Crystal record: MnWP2 (P63/mmc)

MnWP2 was derived from FeWP2 (P63/mmc) by replacing Fe by Mn.

Method
VASP relaxed the cell in PBEsol, with PBE PAW potentials (P, Mn_pv, W_sv), a 500 eV cutoff, Gaussian smearing of 0.1 eV. That geometry also served for r2SCAN (Quantum ESPRESSO) and TASK (VASP). A copy was also relaxed with the machine-learned potential PET-OMat-S.

Computing times, on virtual CPUs of a shared Intel Xeon server
Method | k-points | One run
PBEsol (VASP) | 13×13×3 | not given
r2SCAN (Quantum ESPRESSO) | 13×13×3 | 6 min on 16 CPUs
TASK (VASP) | 13×13×3 | not given
PET-OMat-S | n/a | under 1 s on 1 CPU
PBEsol+DMFT (w2dynamics) | 12×12×4 | not given
One run is the wall time to compute the 8-atom cell from scratch, at fixed geometry with those k-points, plus any analysis of its bands, orbitals and charges, which differs between methods. DMFT's k-points and times are for primitive cells, which can have fewer atoms, and one run covers its bands and all the iterations of its loop.

The formation energy's elemental references include antiferromagnetic fcc Mn and orthorhombic P. TASK is a meta-GGA for band gaps, whose exchange depends strongly on the kinetic energy density, with LDA correlation. The density of states is a broadened average over interpolated bands, and can be 20% or more from the value at the Fermi level itself. The spins were started parallel, and another order may lie lower.

Structure
The crystal is hexagonal (P63/mmc). Its primitive cell in POSCAR format:
MnWP2
1.0
3.2088 0 0
-1.6044 2.7789 0
0 0 11.8235
P Mn W
4 2 2
Direct
0.3333 0.6667 0.1147
0.6667 0.3333 0.8853
0.6667 0.3333 0.6147
0.3333 0.6667 0.3853
0 0 0
0 0 0.5
0 0 0.25
0 0 0.75

Properties
Property | Method and value
Formation energy (eV/atom) | PBEsol gives −0.576, PET-OMat-S gives −0.492
Spin moment per atom (μB) | PBEsol gives 0.38, r2SCAN gives 0.62, TASK gives 0.63
Volume per atom (Å³) | PBEsol gives 13.18, PET-OMat-S gives 13.63
Bulk modulus (GPa) | PET-OMat-S gives 166
Density of states within 0.4 eV of E_F (states/eV per atom) | PBEsol gives 0.52, r2SCAN gives 0.41, TASK gives 0.38

It has no band gap in PBEsol, and the states at the Fermi level are mainly Mn d and W d. Dynamical mean-field theory (PBEsol+DMFT in w2dynamics; U = 6 eV and J = 0.76 eV on Mn d; a static U of 2 eV on P p) describes the paramagnet at 600 K. Such results depend on U and J, and some true Mott insulators stay metals. The paramagnet is a metal whose quasiparticles are damped, so its mass enhancement is rough. It has a mass enhancement of 3.1 and unscreened d moments of up to 1.4 μB.

Stability
At 0 K, PET-OMat-S finds no imaginary vibration in a supercell of 32 atoms.